Relaxed structures: ZnSnO3

Biaxial strain was applied to ZnSnO3 in the (0001) plane. Positive strain is tensile. The atoms and the rest of the lattice relaxed, so that the only stress is the imposed one.

ZnSnO3 (R-3), -3% biaxial strain in the (0001) plane, relaxed in r2SCAN:
{"group": "R-3", "cell": {"a": 5.14, "c": 14.456}, "sites": [["O", "18f", 0.0048, 0.3051, 0.2519], ["Sn", "6c", 0, 0, 0.3498], ["Zn", "6c", 0, 0, 0.1404]]}

ZnSnO3 (R-3), -3% biaxial strain in the (0001) plane, relaxed in PBEsol:
{"group": "R-3", "cell": {"a": 5.148, "c": 14.437}, "sites": [["O", "18f", 0.0039, 0.7002, 0.2513], ["Sn", "6c", 0, 0, 0.3504], ["Zn", "6c", 0, 0, 0.1403]]}

ZnSnO3 (R-3), -1.5% biaxial strain in the (0001) plane, relaxed in r2SCAN:
{"group": "R-3", "cell": {"a": 5.22, "c": 14.252}, "sites": [["O", "18f", 0.0063, 0.7008, 0.2519], ["Sn", "6c", 0, 0, 0.3501], ["Zn", "6c", 0, 0, 0.1378]]}

ZnSnO3 (R-3), -1.5% biaxial strain in the (0001) plane, relaxed in PBEsol:
{"group": "R-3", "cell": {"a": 5.228, "c": 14.226}, "sites": [["O", "18f", 0.0053, 0.7012, 0.2512], ["Sn", "6c", 0, 0, 0.3507], ["Zn", "6c", 0, 0, 0.1376]]}

ZnSnO3 (R-3), +1.5% biaxial strain in the (0001) plane, relaxed in r2SCAN:
{"group": "R-3", "cell": {"a": 5.379, "c": 13.879}, "sites": [["O", "18f", 0.0082, 0.3067, 0.252], ["Sn", "6c", 0, 0, 0.3503], ["Zn", "6c", 0, 0, 0.1326]]}

ZnSnO3 (R-3), +3% biaxial strain in the (0001) plane, relaxed in r2SCAN:
{"group": "R-3", "cell": {"a": 5.458, "c": 13.71}, "sites": [["O", "18f", 0.0087, 0.7011, 0.2522], ["Sn", "6c", 0, 0, 0.3503], ["Zn", "6c", 0, 0, 0.1299]]}

ZnSnO3 (R-3), +3% biaxial strain in the (0001) plane, other dimensions held, relaxed in r2SCAN:
{"group": "R-3", "cell": {"a": 5.458, "c": 14.06}, "sites": [["O", "18f", 0.0092, 0.7005, 0.2531], ["Sn", "6c", 0, 0, 0.3488], ["Zn", "6c", 0, 0, 0.1296]]}

ZnSnO3 (R-3), +3% biaxial strain in the (0001) plane, other dimensions held, relaxed in PBEsol:
{"group": "R-3", "cell": {"a": 5.467, "c": 14.025}, "sites": [["O", "18f", 0.0082, 0.7006, 0.2523], ["Sn", "6c", 0, 0, 0.3493], ["Zn", "6c", 0, 0, 0.1297]]}
